Relaxed structures: SbScSe2Te

In a sheet of SbScSe2Te, every Sc atom was replaced by Al, As or In. Each began in the structure of SbScSe2Te, and the atoms and the in-plane lattice relaxed within its symmetry.

A sheet of SbAlSe2Te, unstable to distortion according to a learned potential, relaxed in PBEsol (GPAW):
5
Lattice="3.9399 0 0 -1.9699 3.412 0 0 0 19.5255" pbc="T T F"
Te 0 0 6.596
Al 1.97 1.137 8.002
Se 0 2.275 9.593
Sb 0 0 11.522
Se 1.97 1.137 13.08

A sheet of SbAsSe2Te, relaxed in PBEsol (GPAW):
5
Lattice="3.9501 0 0 -1.975 3.4209 0 0 0 19.5788" pbc="T T F"
Te 0 0 6.447
As 1.975 1.14 8.054
Se 0 2.281 9.705
Sb 0 0 11.574
Se 1.975 1.14 13.145

A sheet of SbInSe2Te, relaxed in PBEsol (GPAW):
5
Lattice="4.0806 0 0 -2.0403 3.5339 0 0 0 19.8391" pbc="T T F"
Te 0 0 6.6
In 2.04 1.178 8.139
Se 0 2.356 9.902
Sb 0 0 11.721
Se 2.04 1.178 13.213

A sheet of SbAlSe2Te, held on the lattice of SbScSe2Te, relaxed in PBEsol (GPAW):
5
Lattice="3.9793 0 0 -1.9896 3.4461 0 0 0 19.8063" pbc="T T F"
Te 0 0 6.764
Al 1.99 1.149 8.153
Se 0 2.297 9.739
Sb 0 0 11.646
Se 1.99 1.149 13.183
